Computed properties of SrAu2Ga2 (Fddd)

SrAu2Ga2 was derived from SrRh2Ga2 (Fddd) by replacing Rh by Au.

How was it computed?
r2SCAN: meta-GGA DFT (our DFT code), gave the structure
PBEsol: plane-wave DFT (our DFT code), relaxed for itself
PET-OMat-S: machine-learned potential, relaxed for itself

Computing times, on virtual CPUs of a shared AMD EPYC server
Method | k-points | One run
r2SCAN (our DFT code) | 7×7×7 | 2.4 min on 1 CPU
r2SCAN (GPAW) | 7×7×7 | not given
PBEsol (our DFT code) | 7×7×7 | 85 s on 1 CPU
LAK (VASP) | 7×7×7 | not given
mBEEF (VASP) | 7×7×7 | not given
HSE06 (our DFT code) | 7×7×7 | 2.9 min on 16 CPUs
HSEsol (our DFT code) | 7×7×7 | 2.8 min on 16 CPUs
PET-OMat-S | n/a | under 1 s on 1 CPU
One run is the wall time to compute the 10-atom cell from scratch, at fixed geometry with those k-points, plus any analysis of its bands, orbitals and charges, which differs between methods.

A machine-learned potential finds that this structure, once disturbed, distorts and gains at least 8 meV per atom. The density of states is a broadened average over interpolated bands, and can be 20% or more from the value at the Fermi level itself.

Where are the atoms?
The crystal is orthorhombic (Fddd). Its primitive cell in POSCAR format:
SrAu2Ga2
1.0
0 5.6012 6.8521
2.9671 0 6.8521
2.9671 5.6012 0
Ga Sr Au
4 2 4
Direct
0.0554 0.4446 0.0554
0.1946 0.8054 0.1946
0.4446 0.0554 0.4446
0.8054 0.1946 0.8054
0.75 0.75 0.75
0.5 0.5 0.5
0.1445 0.1445 0.3555
0.1055 0.1055 0.8945
0.3555 0.3555 0.1445
0.8945 0.8945 0.1055

What does the calculation predict?
Formation energy (eV/atom): r2SCAN gives −0.541, PBEsol gives −0.509, PET-OMat-S gives −0.512
Volume per atom (Å³): r2SCAN gives 22.78, PBEsol gives 22.17, PET-OMat-S gives 23.33
Density of states at E_F (states/eV per atom): r2SCAN gives 0.45, PBEsol gives 0.47

It has no band gap in r2SCAN. It has none in HSE06 or HSEsol either.

What is known of its stability?
At 0 K, PBEsol finds a vibration that is very soft or unstable.